Relaxed structures from a DFT study of Ba on Ga's site in Ga2O3 (C2/m)

They can include metastable forms and reference structures, such as a clean host or a free molecule. Learned potentials proposed many of the starting structures, and made any amorphous part.

A periodic cell (BaGa31O48, net moment 1 μB), relaxed in DD-RSH-CAM:
80
Lattice="7.5168 1.5199 -5.6385 -6.1282 7.5993 -0.0024 4.7396 7.5993 5.6432" pbc="T T T"
O 3.429 6.087 -5.262
Ga 5.259 3.109 -4.613
Ga 5.295 6.105 -4.611
O 7.058 3.407 -4.503
Ga 2.087 5.955 -3.977
Ba 2.047 9.113 -3.819
O 5.135 1.517 -3.466
O 4.961 7.649 -3.453
O 4.898 4.613 -3.416
O 2.575 3.003 -2.213
O 2.501 6.073 -2.176
O 8.636 7.629 -2.2
O 2.481 12.132 -2.22
Ga 5.446 4.556 -1.677
Ga -0.625 6.054 -1.685
Ga 5.405 7.6 -1.668
Ga -0.671 9.12 -1.67
O 2.922 9.114 -1.721
Ga 5.414 10.646 -1.647
Ga 5.442 13.704 -1.608
O 6.414 6.086 -1.385
O 0.374 7.614 -1.436
O 6.389 9.117 -1.363
O 0.365 10.626 -1.445
O 0.334 4.528 -1.35
O 6.397 12.163 -1.337
Ga 2.26 1.477 -1.121
Ga 8.323 6.089 -1.094
Ga 2.239 4.502 -1.049
Ga 8.324 9.131 -1.029
Ga 2.19 10.754 -0.856
Ga 2.203 7.47 -0.847
O 4.106 4.55 -0.373
O -1.955 6.046 -0.401
O 10.206 9.121 -0.387
O -1.963 9.184 -0.387
O 4.008 13.604 -0.428
O 4.11 7.533 -0.306
O 4.1 10.679 -0.297
O -3.866 7.608 0.097
O 8.171 7.599 0.339
O 2.068 3.065 0.38
O 2.045 6.052 0.428
O 8.161 10.611 0.391
O 2.016 12.166 0.408
O 2.043 9.12 0.47
Ga -2.153 7.607 0.969
Ga 3.872 15.13 1.028
Ga 3.956 6.056 1.09
Ga 3.923 9.116 1.135
Ga -2.204 10.639 1.052
Ga 3.954 12.146 1.089
O 5.666 14.814 1.175
O 5.842 6.064 1.341
O -0.274 7.64 1.325
O 5.825 9.082 1.347
O -0.323 4.664 1.396
O -0.289 10.651 1.351
O 5.841 12.052 1.415
Ga 0.673 3.164 1.627
Ga 6.811 7.574 1.594
Ga 0.675 6.135 1.686
Ga 0.671 9.15 1.712
Ga 6.823 10.564 1.675
Ga 0.669 12.163 1.684
O 3.642 4.552 2.232
O 3.599 7.579 2.226
O -2.521 9.104 2.196
O 3.534 13.618 2.229
O 3.607 10.63 2.258
O 1.233 15.203 3.302
O 1.097 12.171 3.437
O 1.078 9.136 3.473
Ga 4.048 7.599 3.997
Ga 4.053 10.618 4.045
O 5.071 9.101 4.214
O -1.064 13.701 4.228
Ga 0.88 13.72 4.518
Ga 0.784 10.679 4.605
O 2.623 10.705 5.222

A periodic cell (BaGa31O48, charge -1), relaxed in DD-RSH-CAM:
80
Lattice="7.5168 1.5199 -5.6385 -6.1282 7.5993 -0.0024 4.7396 7.5993 5.6432" pbc="T T T"
O 3.417 6.088 -5.267
Ga 5.228 3.113 -4.597
Ga 5.293 6.107 -4.618
O 7.004 3.472 -4.478
Ga 2.088 5.952 -3.967
Ba 2.013 9.113 -3.943
O 5.103 1.513 -3.469
O 4.967 7.649 -3.464
O 4.86 4.633 -3.414
O 2.565 3.015 -2.212
O 2.509 6.071 -2.18
O 8.626 7.63 -2.214
O 2.496 12.139 -2.239
O 2.767 9.112 -1.769
Ga 5.435 4.563 -1.681
Ga -0.631 6.043 -1.701
Ga 5.383 7.609 -1.673
Ga -0.649 9.123 -1.679
Ga 5.39 10.642 -1.644
Ga 5.438 13.712 -1.611
O 0.333 4.524 -1.352
O 6.408 6.093 -1.402
O 0.331 7.593 -1.417
O 6.38 9.119 -1.362
O 0.334 10.649 -1.433
O 6.383 12.165 -1.34
Ga 2.288 1.486 -1.137
Ga 8.319 6.062 -1.119
Ga 2.234 4.535 -1.043
Ga 8.317 9.121 -1.03
Ga 2.237 7.571 -0.915
Ga 2.225 10.655 -0.927
O 4.1 4.555 -0.37
O -1.96 6.014 -0.419
O 10.2 9.122 -0.39
O -1.956 9.209 -0.398
O 3.995 13.619 -0.445
O 4.14 7.512 -0.282
O 4.126 10.698 -0.268
O -3.804 7.61 0.057
O 8.158 7.597 0.331
O 2.064 3.081 0.384
O 2.048 6.092 0.398
O 8.147 10.603 0.402
O 2.021 12.124 0.364
O 2.043 9.114 0.558
Ga -2.148 7.614 0.978
Ga -2.207 10.652 1.048
Ga 3.845 15.11 1.034
Ga 3.953 6.069 1.07
Ga 3.904 9.114 1.129
Ga 3.945 12.126 1.078
O 5.616 14.758 1.207
O 5.85 6.046 1.338
O -0.289 7.645 1.341
O -0.319 4.683 1.381
O 5.813 9.079 1.361
O -0.304 10.655 1.37
O 5.837 12.05 1.422
Ga 0.67 3.177 1.629
Ga 6.794 7.569 1.576
Ga 0.695 12.15 1.648
Ga 0.691 6.151 1.659
Ga 0.655 9.154 1.733
Ga 6.807 10.562 1.679
O 3.637 4.571 2.229
O 3.622 7.572 2.242
O -2.515 9.115 2.192
O 3.486 13.586 2.223
O 3.619 10.622 2.28
O 1.23 15.205 3.28
O 1.085 12.165 3.416
O 1.054 9.137 3.495
Ga 4.053 7.599 4.007
Ga 4.056 10.611 4.063
O 5.08 9.096 4.255
O -1.058 13.703 4.259
Ga 0.902 13.717 4.493
Ga 0.767 10.688 4.6
O 2.602 10.708 5.212

A periodic cell (BaGa31O48, net moment 1 μB), relaxed in DD-RSH-CAM:
80
Lattice="7.5168 1.5199 -5.6385 -6.1282 7.5993 -0.0024 4.7396 7.5993 5.6432" pbc="T T T"
O 3.421 6.11 -5.268
Ga 5.239 3.137 -4.592
Ga 5.326 6.119 -4.626
O 7.029 3.404 -4.423
Ba 1.978 9.011 -3.963
Ga 2.233 5.821 -3.908
O 5.11 1.512 -3.477
O 4.963 7.648 -3.475
O 4.836 4.648 -3.424
O 2.569 3.011 -2.209
O 8.616 7.637 -2.207
O 2.51 12.154 -2.23
O 2.542 6.077 -2.149
O 2.771 9.139 -1.817
Ga 5.42 4.571 -1.684
Ga -0.586 6.075 -1.666
Ga 5.373 7.618 -1.68
Ga -0.653 9.14 -1.675
Ga 5.383 10.655 -1.658
O 0.342 4.534 -1.358
O 6.39 6.099 -1.403
O 0.361 7.628 -1.417
O 6.366 9.133 -1.375
O 0.328 10.666 -1.433
O 6.387 12.174 -1.347
Ga 2.279 1.489 -1.12
Ga 8.297 6.067 -1.12
Ga 8.279 9.139 -1.057
Ga 2.234 4.529 -1.014
Ga 2.25 7.612 -0.897
Ga 2.226 10.675 -0.949
O 4.098 4.556 -0.362
O -1.952 6.023 -0.43
O 10.2 9.084 -0.37
O -1.957 9.203 -0.397
O 3.994 13.667 -0.435
O 4.136 7.536 -0.279
O 4.123 10.716 -0.282
O -3.823 7.616 0.079
O 8.098 7.601 0.322
O 2.062 3.07 0.377
O 2.046 6.097 0.396
O 8.16 10.598 0.389
O 2.034 12.158 0.374
O 2.045 9.126 0.535
Ga -2.153 7.629 0.984
Ga -2.202 10.655 1.045
Ga 3.974 12.135 1.042
Ga 3.751 15.198 0.952
Ga 3.934 6.07 1.064
Ga 3.896 9.127 1.124
O -0.288 7.639 1.336
O -0.304 4.662 1.377
O 5.822 6.032 1.358
O 5.793 9.081 1.353
O -0.299 10.651 1.366
O 5.878 12.026 1.407
O 5.52 14.584 1.381
Ga 0.679 3.149 1.635
Ga 6.742 7.561 1.584
Ga 0.69 12.145 1.643
Ga 0.692 6.143 1.663
Ga 0.658 9.148 1.718
Ga 6.826 10.523 1.68
O 3.624 4.573 2.229
O 3.62 7.577 2.244
O -2.52 9.126 2.184
O 3.657 13.656 2.193
O 3.617 10.657 2.264
O 1.212 15.2 3.275
O 1.093 12.187 3.417
O 1.077 9.143 3.482
Ga 4.048 7.601 4.003
Ga 4.058 10.625 4.043
Ga -2.088 12.192 4.012
O 5.064 9.102 4.261
O -1.091 13.703 4.388
Ga 0.905 13.736 4.497
Ga 0.775 10.69 4.581
O 2.616 10.705 5.224

A periodic cell (BaGa31O48, charge +1), relaxed in DD-RSH-CAM:
80
Lattice="7.5168 1.5199 -5.6385 -6.1282 7.5993 -0.0024 4.7396 7.5993 5.6432" pbc="T T T"
O 3.416 6.122 -5.268
Ga 5.323 3.056 -4.579
Ga 5.288 6.092 -4.604
O 7.14 3.172 -4.316
O 1.016 7.469 -4.3
Ga 8.133 4.621 -4.005
Ga 2.025 6.027 -3.986
Ba 2.648 9.121 -3.771
O 5.007 7.693 -3.472
O 4.988 1.523 -3.433
O 4.935 4.612 -3.432
O 2.554 3.061 -2.242
O 2.483 6.094 -2.186
O 8.675 7.603 -2.171
O 2.482 12.147 -2.214
O 2.353 9.118 -1.881
Ga 5.409 4.579 -1.673
Ga -0.676 6.053 -1.692
Ga 5.447 7.607 -1.661
Ga -0.658 9.124 -1.686
Ga 5.45 10.64 -1.656
O 0.302 4.541 -1.362
O 6.414 6.088 -1.379
O 6.428 9.121 -1.367
O 6.42 12.154 -1.37
O 0.271 7.579 -1.321
O 0.267 10.667 -1.345
Ga 2.215 1.569 -1.176
Ga 2.209 4.536 -1.052
Ga 8.335 6.097 -1.049
Ga 8.353 9.122 -1.014
Ga 2.132 7.46 -0.853
Ga 2.129 10.783 -0.878
O 4.075 4.55 -0.366
O -2.029 6.102 -0.397
O 4.073 7.584 -0.378
O -2.021 9.099 -0.395
O 10.218 9.118 -0.37
O 4.067 10.646 -0.388
O 4.057 13.625 -0.385
O -4.031 7.605 0.116
O 2.038 3.013 0.37
O 2.059 6.031 0.422
O 8.185 7.594 0.36
O 2.057 9.126 0.428
O 8.187 10.642 0.373
O 2.018 12.18 0.407
Ga -1.935 7.602 0.918
Ga -2.217 10.632 1.037
Ga 3.957 6.061 1.076
Ga 3.945 9.111 1.06
Ga 3.941 12.157 1.056
Ga 3.939 15.191 1.054
O 5.851 9.102 1.349
O -0.321 4.637 1.373
O 5.846 6.072 1.355
O -0.158 7.615 1.379
O -0.3 10.617 1.368
O 5.834 12.101 1.359
Ga 6.832 7.586 1.621
Ga 6.832 10.613 1.63
Ga 0.735 6.07 1.719
Ga 0.743 9.16 1.726
Ga 0.649 12.145 1.663
O 3.625 4.534 2.21
O 3.627 7.585 2.206
O -2.497 9.045 2.167
O 3.617 10.631 2.2
O 3.563 13.645 2.207
O 1.132 12.114 3.414
O 1.142 15.189 3.393
O 1.147 9.125 3.481
Ga 4.055 7.595 3.998
Ga 4.031 10.633 3.987
Ga -2.094 12.15 3.999
O 5.043 9.124 4.234
O -1.09 13.664 4.238
Ga 0.82 13.613 4.478
Ga 0.809 10.63 4.625
O 2.673 10.697 5.258
